Cd3SiO (Imma)

Cd3SiO was modelled from Ca3SiO (Imma) by replacing Ca by Cd.

Structure relaxed by r2SCAN in the program VASP. Relaxed separately: PBEsol (VASP) and the machine-learned potential MACE-MPA-0.

Computing times, on virtual CPUs of a shared Intel Xeon server
Method | k-points | One run
r2SCAN (VASP) | 6×6×6 | not given
r2SCAN (GPAW) | 6×6×6 | 12 min on 8 CPUs
PBEsol (VASP) | 6×6×6 | not given
TASK (VASP) | 6×6×6 | not given
HSE06 (VASP) | 6×6×6 | not given
MACE-MPA-0 | n/a | under 1 s on 1 CPU
One run is the wall time to compute the 10-atom cell from scratch, at fixed geometry with those k-points, plus any analysis of its bands, orbitals and charges, which differs between methods. HSE06 (VASP) takes its exact exchange from every second k-point along each axis.

A machine-learned potential finds that this structure, once disturbed, distorts and gains at least 53 meV per atom. The density of states is a broadened average over interpolated bands, and can be 20% or more from the value at the Fermi level itself.

Formation energy (eV/atom): r2SCAN gives −0.169, PBEsol gives −0.114, MACE-MPA-0 gives −0.162
Volume per atom (Å³): r2SCAN gives 18.86, PBEsol gives 18.42, MACE-MPA-0 gives 18.80
Density of states at E_F (states/eV per atom): r2SCAN gives 0.15, PBEsol gives 0.20

It has no band gap in r2SCAN. It has none in HSE06 either.

At 0 K, MACE-MPA-0 finds it unstable, with imaginary vibration at the zone centre (down to 46i cm⁻¹).

The crystal is orthorhombic (Imma). Its primitive cell in extended XYZ format, in Å:
10
Lattice="-3.0803 4.599 3.328 3.0803 -4.599 3.328 3.0803 4.599 -3.328" pbc="T T T"
O 0 0 0
O 0 4.599 0
Si 0 2.3 3.415
Si 3.08 2.3 -0.087
Cd 0 2.3 0.822
Cd 3.08 2.3 2.506
Cd 1.54 5.305 1.664
Cd 1.54 -0.706 1.664
Cd 1.54 3.893 -1.664
Cd -1.54 5.305 1.664